Relaxed structures: CaSiO3

Superlattices of CaSiO3 and CaZrO3 were built with (001) interfaces. Each has n planes of Si and then n of Zr, and n was varied. Each stands free: its atoms and lattice relaxed, so the two kinds of layer share one in-plane lattice. The two pure crystals are given unstrained, in the same structure.

CaSiO3 (Pm-3m), relaxed in BLYP (Quantum ESPRESSO):
{"group": "Pm-3m", "cell": {"a": 3.639}, "sites": [["Ca", "1a", 0, 0, 0], ["O", "3c", 0, 0.5, 0.5], ["Si", "1b", 0.5, 0.5, 0.5]]}

CaSiO3 (Pm-3m), relaxed in vdW-DF3-opt1 (Quantum ESPRESSO):
{"group": "Pm-3m", "cell": {"a": 3.579}, "sites": [["Ca", "1a", 0, 0, 0], ["O", "3c", 0, 0.5, 0.5], ["Si", "1b", 0.5, 0.5, 0.5]]}

CaSiO3 (Pm-3m), relaxed in SOGGA11-X (VASP):
{"group": "Pm-3m", "cell": {"a": 3.576}, "sites": [["Ca", "1a", 0, 0, 0], ["O", "3c", 0, 0.5, 0.5], ["Si", "1b", 0.5, 0.5, 0.5]]}

Ca2ZrSiO6 (P4/mmm), 1 + 1 superlattice, unstable to distortion according to a learned potential, relaxed in PBEsol (our DFT code):
{"group": "P4/mmm", "cell": {"a": 3.94, "c": 7.5}, "sites": [["Ca", "2g", 0, 0, 0.2782], ["O", "2e", 0, 0.5, 0.5], ["O", "2f", 0, 0.5, 0], ["O", "2h", 0.5, 0.5, 0.2775], ["Si", "1d", 0.5, 0.5, 0.5], ["Zr", "1c", 0.5, 0.5, 0]]}

Ca2ZrSiO6 (P4/mmm), 1 + 1 superlattice, unstable to distortion according to a learned potential, relaxed in r2SCAN (our DFT code):
{"group": "P4/mmm", "cell": {"a": 3.948, "c": 7.512}, "sites": [["Ca", "2g", 0, 0, 0.2788], ["O", "2e", 0, 0.5, 0.5], ["O", "2f", 0, 0.5, 0], ["O", "2h", 0.5, 0.5, 0.2787], ["Si", "1d", 0.5, 0.5, 0.5], ["Zr", "1c", 0.5, 0.5, 0]]}

Ca2ZrSiO6 (P4/mmm), 1 + 1 superlattice, unstable to distortion according to a learned potential, relaxed in BLYP (Quantum ESPRESSO):
{"group": "P4/mmm", "cell": {"a": 4.019, "c": 7.623}, "sites": [["Ca", "2g", 0, 0, 0.28], ["O", "2e", 0, 0.5, 0.5], ["O", "2f", 0, 0.5, 0], ["O", "2h", 0.5, 0.5, 0.279], ["Si", "1d", 0.5, 0.5, 0.5], ["Zr", "1c", 0.5, 0.5, 0]]}

Ca2ZrSiO6 (P4/mmm), 1 + 1 superlattice, unstable to distortion according to a learned potential, relaxed in vdW-DF3-opt1 (Quantum ESPRESSO):
{"group": "P4/mmm", "cell": {"a": 3.946, "c": 7.511}, "sites": [["Ca", "2g", 0, 0, 0.2776], ["O", "2e", 0, 0.5, 0.5], ["O", "2f", 0, 0.5, 0], ["O", "2h", 0.5, 0.5, 0.2773], ["Si", "1d", 0.5, 0.5, 0.5], ["Zr", "1c", 0.5, 0.5, 0]]}

Ca2ZrSiO6 (P4/mmm), 1 + 1 superlattice, unstable to distortion according to a learned potential, relaxed in SOGGA11-X (VASP):
{"group": "P4/mmm", "cell": {"a": 3.952, "c": 7.516}, "sites": [["Ca", "2g", 0, 0, 0.28], ["O", "2e", 0, 0.5, 0.5], ["O", "2f", 0, 0.5, 0], ["O", "2h", 0.5, 0.5, 0.2791], ["Si", "1d", 0.5, 0.5, 0.5], ["Zr", "1c", 0.5, 0.5, 0]]}

Ca2ZrSiO6 (P4/mmm), 1 + 1 superlattice, unstable to distortion according to a learned potential, relaxed in AM05 (SIESTA):
{"group": "P4/mmm", "cell": {"a": 3.95, "c": 7.535}, "sites": [["Ca", "2g", 0, 0, 0.2776], ["O", "2e", 0, 0.5, 0.5], ["O", "2f", 0, 0.5, 0], ["O", "2h", 0.5, 0.5, 0.2766], ["Si", "1d", 0.5, 0.5, 0.5], ["Zr", "1c", 0.5, 0.5, 0]]}

Ca2ZrSiO6 (P4/mmm), 2 + 2 superlattice, unstable to distortion according to a learned potential, relaxed in HSE06 (our DFT code):
{"group": "P4/mmm", "cell": {"a": 3.934, "c": 15.046}, "sites": [["Ca", "1a", 0, 0, 0], ["Ca", "1b", 0, 0, 0.5], ["Ca", "2g", 0, 0, 0.2796], ["O", "1c", 0.5, 0.5, 0], ["O", "1d", 0.5, 0.5, 0.5], ["O", "2h", 0.5, 0.5, 0.2782], ["O", "4i", 0, 0.5, 0.1369], ["O", "4i", 0, 0.5, 0.3886], ["Si", "2h", 0.5, 0.5, 0.3886], ["Zr", "2h", 0.5, 0.5, 0.1379]]}

Ca2ZrSiO6 (P4/mmm), 2 + 2 superlattice, unstable to distortion according to a learned potential, relaxed in PBEsol (our DFT code):
{"group": "P4/mmm", "cell": {"a": 3.933, "c": 15.041}, "sites": [["Ca", "1a", 0, 0, 0], ["Ca", "1b", 0, 0, 0.5], ["Ca", "2g", 0, 0, 0.2786], ["O", "1c", 0.5, 0.5, 0], ["O", "1d", 0.5, 0.5, 0.5], ["O", "2h", 0.5, 0.5, 0.2773], ["O", "4i", 0, 0.5, 0.136], ["O", "4i", 0, 0.5, 0.3881], ["Si", "2h", 0.5, 0.5, 0.3881], ["Zr", "2h", 0.5, 0.5, 0.1375]]}

Ca2ZrSiO6 (P4/mmm), 2 + 2 superlattice, unstable to distortion according to a learned potential, relaxed in r2SCAN (our DFT code):
{"group": "P4/mmm", "cell": {"a": 3.942, "c": 15.061}, "sites": [["Ca", "1a", 0, 0, 0], ["Ca", "1b", 0, 0, 0.5], ["Ca", "2g", 0, 0, 0.2792], ["O", "1c", 0.5, 0.5, 0], ["O", "1d", 0.5, 0.5, 0.5], ["O", "2h", 0.5, 0.5, 0.2784], ["O", "4i", 0, 0.5, 0.1368], ["O", "4i", 0, 0.5, 0.3886], ["Si", "2h", 0.5, 0.5, 0.3887], ["Zr", "2h", 0.5, 0.5, 0.1381]]}

Ca2ZrSiO6 (P4/mmm), 2 + 2 superlattice, unstable to distortion according to a learned potential, relaxed in BLYP (Quantum ESPRESSO):
{"group": "P4/mmm", "cell": {"a": 4.012, "c": 15.293}, "sites": [["Ca", "1a", 0, 0, 0], ["Ca", "1b", 0, 0, 0.5], ["Ca", "2g", 0, 0, 0.2802], ["O", "1c", 0.5, 0.5, 0], ["O", "1d", 0.5, 0.5, 0.5], ["O", "2h", 0.5, 0.5, 0.2784], ["O", "4i", 0, 0.5, 0.1366], ["O", "4i", 0, 0.5, 0.3884], ["Si", "2h", 0.5, 0.5, 0.3884], ["Zr", "2h", 0.5, 0.5, 0.1376]]}

Ca2ZrSiO6 (P4/mmm), 2 + 2 superlattice, unstable to distortion according to a learned potential, relaxed in vdW-DF3-opt1 (Quantum ESPRESSO):
{"group": "P4/mmm", "cell": {"a": 3.94, "c": 15.063}, "sites": [["Ca", "1a", 0, 0, 0], ["Ca", "1b", 0, 0, 0.5], ["Ca", "2g", 0, 0, 0.2781], ["O", "1c", 0.5, 0.5, 0], ["O", "1d", 0.5, 0.5, 0.5], ["O", "2h", 0.5, 0.5, 0.2771], ["O", "4i", 0, 0.5, 0.1362], ["O", "4i", 0, 0.5, 0.388], ["Si", "2h", 0.5, 0.5, 0.3881], ["Zr", "2h", 0.5, 0.5, 0.1376]]}

Ca2ZrSiO6 (P4/mmm), 2 + 2 superlattice, unstable to distortion according to a learned potential, relaxed in SOGGA11-X (VASP):
{"group": "P4/mmm", "cell": {"a": 3.945, "c": 15.071}, "sites": [["Ca", "1a", 0, 0, 0], ["Ca", "1b", 0, 0, 0.5], ["Ca", "2g", 0, 0, 0.2802], ["O", "1c", 0.5, 0.5, 0], ["O", "1d", 0.5, 0.5, 0.5], ["O", "2h", 0.5, 0.5, 0.2788], ["O", "4i", 0, 0.5, 0.1374], ["O", "4i", 0, 0.5, 0.3889], ["Si", "2h", 0.5, 0.5, 0.3889], ["Zr", "2h", 0.5, 0.5, 0.1382]]}

Ca2ZrSiO6 (P4/mmm), 2 + 2 superlattice, unstable to distortion according to a learned potential, relaxed in AM05 (SIESTA):
{"group": "P4/mmm", "cell": {"a": 3.943, "c": 15.117}, "sites": [["Ca", "1a", 0, 0, 0], ["Ca", "1b", 0, 0, 0.5], ["Ca", "2g", 0, 0, 0.2778], ["O", "1c", 0.5, 0.5, 0], ["O", "1d", 0.5, 0.5, 0.5], ["O", "2h", 0.5, 0.5, 0.2764], ["O", "4i", 0, 0.5, 0.1356], ["O", "4i", 0, 0.5, 0.3876], ["Si", "2h", 0.5, 0.5, 0.3876], ["Zr", "2h", 0.5, 0.5, 0.1371]]}

CaZrO3 (Pm-3m), unstable to distortion according to a learned potential, relaxed in HSE06 (our DFT code):
{"group": "Pm-3m", "cell": {"a": 4.102}, "sites": [["Ca", "1a", 0, 0, 0], ["O", "3c", 0, 0.5, 0.5], ["Zr", "1b", 0.5, 0.5, 0.5]]}

CaZrO3 (Pm-3m), unstable to distortion according to a learned potential, relaxed in BLYP (Quantum ESPRESSO):
{"group": "Pm-3m", "cell": {"a": 4.171}, "sites": [["Ca", "1a", 0, 0, 0], ["O", "3c", 0, 0.5, 0.5], ["Zr", "1b", 0.5, 0.5, 0.5]]}

CaZrO3 (Pm-3m), unstable to distortion according to a learned potential, relaxed in vdW-DF3-opt1 (Quantum ESPRESSO):
{"group": "Pm-3m", "cell": {"a": 4.104}, "sites": [["Ca", "1a", 0, 0, 0], ["O", "3c", 0, 0.5, 0.5], ["Zr", "1b", 0.5, 0.5, 0.5]]}

CaZrO3 (Pm-3m), unstable to distortion according to a learned potential, relaxed in SOGGA11-X (VASP):
{"group": "Pm-3m", "cell": {"a": 4.114}, "sites": [["Ca", "1a", 0, 0, 0], ["O", "3c", 0, 0.5, 0.5], ["Zr", "1b", 0.5, 0.5, 0.5]]}

CaZrO3 (Pm-3m), unstable to distortion according to a learned potential, relaxed in AM05 (SIESTA):
{"group": "Pm-3m", "cell": {"a": 4.108}, "sites": [["Ca", "1a", 0, 0, 0], ["O", "3c", 0, 0.5, 0.5], ["Zr", "1b", 0.5, 0.5, 0.5]]}
